Relaxed structures: Na3N

In Na3N, every Na atom was replaced by Li or Rb. Each began in the structure of Na3N, and the atoms and the lattice relaxed within its symmetry.

Na3N (Pm-3m), relaxed in PBEsol (Quantum ESPRESSO):
{"group": "Pm-3m", "cell": {"a": 4.695}, "sites": [["N", "1b", 0.5, 0.5, 0.5], ["Na", "3c", 0, 0.5, 0.5]]}

Na3N (Pm-3m), relaxed in LDA (GPAW):
{"group": "Pm-3m", "cell": {"a": 4.617}, "sites": [["N", "1b", 0.5, 0.5, 0.5], ["Na", "3c", 0, 0.5, 0.5]]}

Na3N (Pm-3m), relaxed in TM (VASP):
{"group": "Pm-3m", "cell": {"a": 4.667}, "sites": [["N", "1b", 0.5, 0.5, 0.5], ["Na", "3c", 0, 0.5, 0.5]]}

Na3N (Pm-3m), relaxed in HSE06 (VASP):
{"group": "Pm-3m", "cell": {"a": 4.707}, "sites": [["N", "1b", 0.5, 0.5, 0.5], ["Na", "3c", 0, 0.5, 0.5]]}

Na3N (Pm-3m), relaxed in M06-SX (VASP):
{"group": "Pm-3m", "cell": {"a": 4.728}, "sites": [["N", "1b", 0.5, 0.5, 0.5], ["Na", "3c", 0, 0.5, 0.5]]}

Na3N (Pm-3m), relaxed in WC (SIESTA):
{"group": "Pm-3m", "cell": {"a": 4.711}, "sites": [["N", "1b", 0.5, 0.5, 0.5], ["Na", "3c", 0, 0.5, 0.5]]}

Li3N (Pm-3m), relaxed in PBEsol (Quantum ESPRESSO):
{"group": "Pm-3m", "cell": {"a": 3.852}, "sites": [["Li", "3c", 0, 0.5, 0.5], ["N", "1b", 0.5, 0.5, 0.5]]}

Li3N (Pm-3m), relaxed in LDA (GPAW):
{"group": "Pm-3m", "cell": {"a": 3.83}, "sites": [["Li", "3c", 0, 0.5, 0.5], ["N", "1b", 0.5, 0.5, 0.5]]}

Li3N (Pm-3m), relaxed in TM (VASP):
{"group": "Pm-3m", "cell": {"a": 3.846}, "sites": [["Li", "3c", 0, 0.5, 0.5], ["N", "1b", 0.5, 0.5, 0.5]]}

Li3N (Pm-3m), relaxed in M06-SX (VASP):
{"group": "Pm-3m", "cell": {"a": 3.835}, "sites": [["Li", "3c", 0, 0.5, 0.5], ["N", "1b", 0.5, 0.5, 0.5]]}

Li3N (Pm-3m), relaxed in WC (SIESTA):
{"group": "Pm-3m", "cell": {"a": 3.912}, "sites": [["Li", "3c", 0, 0.5, 0.5], ["N", "1b", 0.5, 0.5, 0.5]]}

Rb3N (Pm-3m), unstable to distortion according to a learned potential, relaxed in PBEsol (Quantum ESPRESSO):
{"group": "Pm-3m", "cell": {"a": 5.818}, "sites": [["N", "1b", 0.5, 0.5, 0.5], ["Rb", "3c", 0, 0.5, 0.5]]}

Rb3N (Pm-3m), unstable to distortion according to a learned potential, relaxed in LDA (GPAW):
{"group": "Pm-3m", "cell": {"a": 5.683}, "sites": [["N", "1b", 0.5, 0.5, 0.5], ["Rb", "3c", 0, 0.5, 0.5]]}

Rb3N (Pm-3m), unstable to distortion according to a learned potential, relaxed in TM (VASP):
{"group": "Pm-3m", "cell": {"a": 5.871}, "sites": [["N", "1b", 0.5, 0.5, 0.5], ["Rb", "3c", 0, 0.5, 0.5]]}

Rb3N (Pm-3m), unstable to distortion according to a learned potential, relaxed in WC (SIESTA):
{"group": "Pm-3m", "cell": {"a": 5.789}, "sites": [["N", "1b", 0.5, 0.5, 0.5], ["Rb", "3c", 0, 0.5, 0.5]]}
